Relaxed structures: LiNiPO4

In LiNiPO4, every Ni atom was replaced by Fe, Co or Cu. Each began in the structure of LiNiPO4, and the atoms and the lattice relaxed within its symmetry.

LiNiPO4 (R-3), spin-polarized, relaxed in PBE (VASP):
{"group": "R-3", "cell": {"a": 4.83, "c": 23.453}, "sites": [["Li", "6c", 0, 0, 0.2826], ["Ni", "6c", 0, 0, 0.1619], ["O", "6c", 0, 0, 0.3608], ["O", "18f", 0.0159, 0.3669, 0.1139], ["P", "6c", 0, 0, 0.4247]]}

LiCoPO4 (R-3), spin-polarized, not the ground state, relaxed in PBE (VASP):
{"group": "R-3", "cell": {"a": 4.869, "c": 23.462}, "sites": [["Co", "6c", 0, 0, 0.159], ["Li", "6c", 0, 0, 0.2818], ["O", "6c", 0, 0, 0.3599], ["O", "18f", 0.0176, 0.3715, 0.1133], ["P", "6c", 0, 0, 0.4237]]}
